Relaxed structures: Zn4S3Te

One point defect at a time was put into Zn4S3Te: S vacancy (site 1 of 2); Te-on-S antisite (site 2 of 2); Zn interstitial. The perfect cell has 32 atoms. Its lattice was held, and the atoms relaxed.

Zn4S3Te (Amm2), relaxed in HSE06:
{"group": "Amm2", "cell": {"a": 3.967, "b": 7.946, "c": 11.215}, "sites": [["S", "2b", 0.5, 0, 0.8747], ["S", "4d", 0, 0.2482, 0.1252], ["Te", "2b", 0.5, 0, 0.3741], ["Zn", "2a", 0, 0, 0.518], ["Zn", "2a", 0, 0, 0.998], ["Zn", "4e", 0.5, 0.2337, 0.7424]]}

Zn4S3Te (Amm2), relaxed in r2SCAN+D3(BJ)-ATM+SOC:
{"group": "Amm2", "cell": {"a": 3.933, "b": 7.864, "c": 11.093}, "sites": [["S", "2b", 0.5, 0, 0.8748], ["S", "4d", 0, 0.2478, 0.1253], ["Te", "2b", 0.5, 0, 0.3742], ["Zn", "2a", 0, 0, 0.5184], ["Zn", "2a", 0, 0, 0.9979], ["Zn", "4e", 0.5, 0.2334, 0.7421]]}

A neutral S vacancy (site 1 of 2) in Zn4S3Te (Amm2), 32-atom cell, relaxed in HSE06:
31
Lattice="0 -7.9463 0 7.9341 -3.9731 5.6077 -7.9341 3.9731 5.6077" pbc="T T T"
Zn 0 -3.962 0.159
S 0 -5.949 1.416
S 0 -1.951 1.39
Zn -2.027 -5.945 2.73
Zn 2.027 -5.945 2.73
Zn -1.951 -2.086 2.746
Zn 1.951 -2.086 2.746
S -2.002 -4.035 4.174
S 2.002 -4.035 4.174
S -5.95 -3.864 4.216
S 5.95 -3.864 4.216
Te 1.849 -8.016 4.376
Te -1.849 -0.07 4.376
Zn 0 -4.608 5.215
Zn -3.979 -3.95 5.622
Zn 3.979 -3.95 5.622
Zn 4.015 -7.909 5.748
Zn -4.015 0.037 5.748
Zn 0 -0.454 6.365
S 3.932 -9.912 7.007
S 0 -6.019 7.03
S -4.005 -5.924 7.023
S 4.005 -5.924 7.023
S -3.932 -1.965 7.007
Zn -1.725 -1.624 8.181
Zn 1.725 -1.624 8.181
Zn -2.009 -5.99 8.329
Zn 2.009 -5.99 8.329
Te -1.948 -3.79 9.683
Te 1.948 -3.79 9.683
Zn 0 -7.885 11.193

A neutral S vacancy (site 1 of 2) in Zn4S3Te (Amm2), 32-atom cell, relaxed in PBEsol:
31
Lattice="0 -7.8446 0 7.8406 -3.9223 5.5324 -7.8406 3.9223 5.5324" pbc="T T T"
Zn 0 -3.914 0.15
S 0 -5.876 1.394
S 0 -1.926 1.37
Zn -1.991 -5.871 2.702
Zn 1.991 -5.871 2.702
Zn -1.926 -2.061 2.711
Zn 1.926 -2.061 2.711
S -1.984 -3.98 4.123
S 1.984 -3.98 4.123
S -5.88 -3.817 4.156
S 5.88 -3.817 4.156
Te 1.815 -7.92 4.343
Te -1.815 -0.075 4.343
Zn 0 -4.556 5.147
Zn -3.938 -3.9 5.546
Zn 3.938 -3.9 5.546
Zn 3.983 -7.807 5.674
Zn -3.983 0.038 5.674
Zn 0 -0.482 6.316
S 3.896 -9.785 6.916
S 0 -5.962 6.94
S -3.962 -5.845 6.933
S 3.962 -5.845 6.933
S -3.896 -1.941 6.916
Zn -1.69 -1.583 8.028
Zn 1.69 -1.583 8.028
Zn -1.985 -5.913 8.218
Zn 1.985 -5.913 8.218
Te -1.925 -3.721 9.533
Te 1.925 -3.721 9.533
Zn 0 -7.791 11.037

A neutral S vacancy (site 1 of 2) in Zn4S3Te (Amm2), 32-atom cell, relaxed in r2SCAN:
31
Lattice="0 -7.8987 0 7.8949 -3.9494 5.569 -7.8949 3.9494 5.569" pbc="T T T"
Zn 0 -3.938 0.149
S 0 -5.912 1.404
S 0 -1.941 1.381
Zn -2.006 -5.912 2.719
Zn 2.006 -5.912 2.719
Zn -1.94 -2.078 2.728
Zn 1.94 -2.078 2.728
S -1.992 -4.009 4.153
S 1.992 -4.009 4.153
S -5.921 -3.841 4.182
S 5.921 -3.841 4.182
Te 1.839 -7.976 4.36
Te -1.839 -0.077 4.36
Zn 0 -4.579 5.189
Zn -3.966 -3.926 5.584
Zn 3.966 -3.926 5.584
Zn 4.006 -7.86 5.71
Zn -4.006 0.039 5.71
Zn 0 -0.484 6.345
S 3.928 -9.85 6.96
S 0 -5.994 6.985
S -3.988 -5.888 6.978
S 3.988 -5.888 6.978
S -3.928 -1.951 6.96
Zn -1.706 -1.601 8.093
Zn 1.706 -1.601 8.093
Zn -1.999 -5.951 8.271
Zn 1.999 -5.951 8.271
Te -1.939 -3.754 9.603
Te 1.939 -3.754 9.603
Zn 0 -7.841 11.113

A neutral S vacancy (site 1 of 2) in Zn4S3Te (Amm2), 32-atom cell, relaxed in r2SCAN+D3(BJ)-ATM+SOC:
31
Lattice="0 -7.8638 0 7.8654 -3.9319 5.5464 -7.8654 3.9319 5.5464" pbc="T T T"
Zn 0 -3.923 0.149
S 0 -5.887 1.401
S 0 -1.931 1.375
Zn -1.999 -5.883 2.71
Zn 1.999 -5.883 2.71
Zn -1.933 -2.07 2.716
Zn 1.933 -2.07 2.716
S -1.987 -3.987 4.14
S 1.987 -3.987 4.14
S -5.901 -3.829 4.164
S 5.901 -3.829 4.164
Te 1.833 -7.941 4.345
Te -1.833 -0.077 4.345
Zn 0 -4.548 5.175
Zn -3.954 -3.907 5.561
Zn 3.954 -3.907 5.561
Zn 3.997 -7.827 5.69
Zn -3.997 0.037 5.69
Zn 0 -0.485 6.31
S 3.911 -9.808 6.935
S -3.911 -1.944 6.935
S 0 -5.97 6.957
S -3.974 -5.86 6.95
S 3.974 -5.86 6.95
Zn -1.68 -1.595 8.049
Zn 1.68 -1.595 8.049
Zn -1.991 -5.928 8.238
Zn 1.991 -5.928 8.238
Te -1.931 -3.735 9.56
Te 1.931 -3.735 9.56
Zn 0 -7.806 11.067

A neutral Te-on-S antisite (site 2 of 2) in Zn4S3Te (Amm2), 32-atom cell, relaxed in HSE06:
{"group": "Imm2", "cell": {"a": 7.946, "b": 15.868, "c": 11.215}, "sites": [["S", "2b", 0, 0.5, 0.8736], ["S", "4d", 0, 0.2505, 0.8752], ["S", "8e", 0.2448, 0.3734, 0.1201], ["S", "8e", 0.2482, 0.3729, 0.6301], ["Te", "2a", 0, 0, 0.3737], ["Te", "2a", 0, 0, 0.8761], ["Te", "2b", 0, 0.5, 0.3753], ["Te", "4d", 0, 0.2508, 0.3741], ["Zn", "4c", 0.2337, 0.5, 0.7429], ["Zn", "4c", 0.2485, 0.5, 0.2293], ["Zn", "4d", 0, 0.1251, 0.5168], ["Zn", "4d", 0, 0.1346, 0.0113], ["Zn", "4d", 0, 0.3745, 0.5188], ["Zn", "4d", 0, 0.3747, 0.993], ["Zn", "8e", 0.2328, 0.2478, 0.7444]]}

A neutral Te-on-S antisite (site 2 of 2) in Zn4S3Te (Amm2), 32-atom cell, relaxed in PBEsol:
{"group": "Imm2", "cell": {"a": 7.845, "b": 15.681, "c": 11.065}, "sites": [["S", "2a", 0, 0, 0.1263], ["S", "4d", 0, 0.2497, 0.1246], ["S", "8e", 0.2442, 0.1266, 0.8801], ["S", "8e", 0.2485, 0.1271, 0.3696], ["Te", "2a", 0, 0, 0.6246], ["Te", "2b", 0, 0.5, 0.1238], ["Te", "2b", 0, 0.5, 0.6263], ["Te", "4d", 0, 0.2492, 0.6259], ["Zn", "4c", 0.2332, 0, 0.2575], ["Zn", "4c", 0.2485, 0, 0.7714], ["Zn", "4d", 0, 0.1253, 0.0074], ["Zn", "4d", 0, 0.1255, 0.4806], ["Zn", "4d", 0, 0.3653, 0.9883], ["Zn", "4d", 0, 0.3749, 0.4827], ["Zn", "8e", 0.2322, 0.2525, 0.2559]]}

A neutral Te-on-S antisite (site 2 of 2) in Zn4S3Te (Amm2), 32-atom cell, relaxed in r2SCAN:
{"group": "Imm2", "cell": {"a": 7.899, "b": 15.79, "c": 11.138}, "sites": [["S", "2b", 0, 0.5, 0.8736], ["S", "4d", 0, 0.2505, 0.8752], ["S", "8e", 0.2446, 0.3734, 0.12], ["S", "8e", 0.2482, 0.3729, 0.6303], ["Te", "2a", 0, 0, 0.3738], ["Te", "2a", 0, 0, 0.8761], ["Te", "2b", 0, 0.5, 0.3754], ["Te", "4d", 0, 0.2509, 0.3742], ["Zn", "4c", 0.2335, 0.5, 0.7427], ["Zn", "4c", 0.2484, 0.5, 0.2289], ["Zn", "4d", 0, 0.1251, 0.5169], ["Zn", "4d", 0, 0.1347, 0.0115], ["Zn", "4d", 0, 0.3746, 0.5191], ["Zn", "4d", 0, 0.3747, 0.9928], ["Zn", "8e", 0.2326, 0.2476, 0.7442]]}

A neutral Te-on-S antisite (site 2 of 2) in Zn4S3Te (Amm2), 32-atom cell, relaxed in r2SCAN+D3(BJ)-ATM+SOC:
{"group": "Imm2", "cell": {"a": 7.864, "b": 15.731, "c": 11.093}, "sites": [["S", "2a", 0, 0, 0.1263], ["S", "4d", 0, 0.2496, 0.1247], ["S", "8e", 0.2443, 0.1266, 0.8801], ["S", "8e", 0.2484, 0.1271, 0.3696], ["Te", "2a", 0, 0, 0.6245], ["Te", "2b", 0, 0.5, 0.1238], ["Te", "2b", 0, 0.5, 0.6262], ["Te", "4d", 0, 0.2492, 0.6258], ["Zn", "4c", 0.2334, 0, 0.2575], ["Zn", "4c", 0.2484, 0, 0.7713], ["Zn", "4d", 0, 0.1253, 0.0074], ["Zn", "4d", 0, 0.1254, 0.4807], ["Zn", "4d", 0, 0.3652, 0.9883], ["Zn", "4d", 0, 0.3749, 0.4829], ["Zn", "8e", 0.2324, 0.2525, 0.2558]]}

A neutral Zn interstitial in Zn4S3Te (Amm2), 32-atom cell, relaxed in HSE06:
33
Lattice="0 -7.9463 0 7.9341 -3.9731 5.6077 -7.9341 3.9731 5.6077" pbc="T T T"
Zn 0 -4.021 0.187
S 0 -6.057 1.332
S 0 -2.018 1.385
Zn -2.077 -6.062 2.49
Zn 2.077 -6.062 2.49
Zn -1.984 -2.274 2.674
Zn 1.984 -2.274 2.674
S -2.147 -4.253 3.919
S 2.147 -4.253 3.919
Te 1.95 -8.055 4.176
Te 5.936 -7.883 4.201
Te -1.95 -0.109 4.176
Te -5.936 0.064 4.201
S -5.886 -3.867 4.295
S 5.886 -3.867 4.295
Zn 0 -4.202 5.035
Zn 0 -1.966 5.409
Zn -3.883 -4.065 5.534
Zn 3.883 -4.065 5.534
Zn 3.943 -7.988 5.798
Zn 0 -7.383 5.822
Zn -3.943 -0.042 5.798
S -3.835 -2.093 6.914
S 3.835 -2.093 6.914
S 3.936 -5.986 6.998
S 0 -5.534 7.047
S -3.936 1.96 6.998
S 0 -1.083 7.537
Zn -1.993 -6.032 8.34
Zn 1.993 -6.032 8.34
Zn -2.05 -1.729 8.428
Zn 2.05 -1.729 8.428
Zn 0 -0.044 11.147

A neutral Zn interstitial in Zn4S3Te (Amm2), 32-atom cell, relaxed in PBEsol:
33
Lattice="0 -7.8446 0 7.8406 -3.9223 5.5324 -7.8406 3.9223 5.5324" pbc="T T T"
Zn 0 -3.967 0.195
S 0 -5.985 1.31
S 0 -1.986 1.373
Zn -2.05 -5.984 2.447
Zn 2.05 -5.984 2.447
Zn -1.958 -2.249 2.646
Zn 1.958 -2.249 2.646
S -2.109 -4.204 3.881
S 2.109 -4.204 3.881
Te 1.934 -7.947 4.121
Te 5.866 -7.783 4.146
Te -1.934 -0.102 4.121
Te -5.866 0.062 4.146
S -5.818 -3.825 4.236
S 5.818 -3.825 4.236
Zn 0 -4.139 4.989
Zn 0 -1.899 5.256
Zn -3.837 -4.02 5.46
Zn 3.837 -4.02 5.46
Zn 3.901 -7.886 5.734
Zn 0 -7.268 5.748
Zn -3.901 -0.042 5.734
S -3.789 -2.075 6.818
S 3.789 -2.075 6.818
S 3.892 -5.908 6.913
S -3.892 1.937 6.913
S 0 -5.433 6.973
S 0 -1.08 7.424
Zn -1.967 -5.966 8.23
Zn 1.967 -5.966 8.23
Zn -2.024 -1.712 8.3
Zn 2.024 -1.712 8.3
Zn 0 -0.052 10.991

A neutral Zn interstitial in Zn4S3Te (Amm2), 32-atom cell, relaxed in r2SCAN:
33
Lattice="0 -7.8987 0 7.8949 -3.9494 5.569 -7.8949 3.9494 5.569" pbc="T T T"
Zn 0 -3.998 0.192
S 0 -6.022 1.326
S 0 -2.004 1.377
Zn -2.067 -6.03 2.471
Zn 2.067 -6.03 2.471
Zn -1.981 -2.265 2.647
Zn 1.981 -2.265 2.647
S -2.132 -4.229 3.892
S 2.132 -4.229 3.892
Te 1.946 -8.015 4.146
Te -1.946 -0.116 4.146
Te 5.908 -7.834 4.176
Te -5.908 0.065 4.176
S -5.855 -3.839 4.271
S 5.855 -3.839 4.271
Zn 0 -4.154 5.007
Zn 0 -1.935 5.353
Zn -3.858 -4.04 5.495
Zn 3.858 -4.04 5.495
Zn 3.924 -7.944 5.763
Zn 0 -7.342 5.779
Zn -3.924 -0.046 5.763
S 3.91 -5.951 6.947
S -3.812 -2.084 6.87
S 3.812 -2.084 6.87
S -3.91 1.948 6.947
S 0 -5.497 6.992
S 0 -1.089 7.486
Zn -1.978 -5.995 8.281
Zn 1.978 -5.995 8.281
Zn -2.04 -1.714 8.373
Zn 2.04 -1.714 8.373
Zn 0 -0.044 11.071

A neutral Zn interstitial in Zn4S3Te (Amm2), 32-atom cell, relaxed in r2SCAN+D3(BJ)-ATM+SOC:
33
Lattice="0 -7.8638 0 7.8654 -3.9319 5.5464 -7.8654 3.9319 5.5464" pbc="T T T"
Zn 0 -3.98 0.196
S 0 -5.999 1.319
S 0 -1.992 1.374
Zn -2.061 -6.009 2.453
Zn 2.061 -6.009 2.453
Zn -1.974 -2.257 2.637
Zn 1.974 -2.257 2.637
S -2.123 -4.216 3.875
S 2.123 -4.216 3.875
Te 1.94 -7.979 4.129
Te -1.94 -0.115 4.129
Te 5.886 -7.798 4.161
Te -5.886 0.065 4.161
S -5.831 -3.822 4.257
S 5.831 -3.822 4.257
Zn 0 -4.134 4.982
Zn 0 -1.918 5.324
Zn -3.838 -4.026 5.473
Zn 3.838 -4.026 5.473
Zn 3.91 -7.909 5.745
Zn -3.91 -0.045 5.745
Zn 0 -7.296 5.752
S -3.793 -2.079 6.84
S 3.793 -2.079 6.84
S 3.894 -5.923 6.923
S -3.894 1.941 6.923
S 0 -5.457 6.968
S 0 -1.076 7.456
Zn -1.966 -5.972 8.249
Zn 1.966 -5.972 8.249
Zn -2.031 -1.706 8.337
Zn 2.031 -1.706 8.337
Zn 0 -0.05 11.023
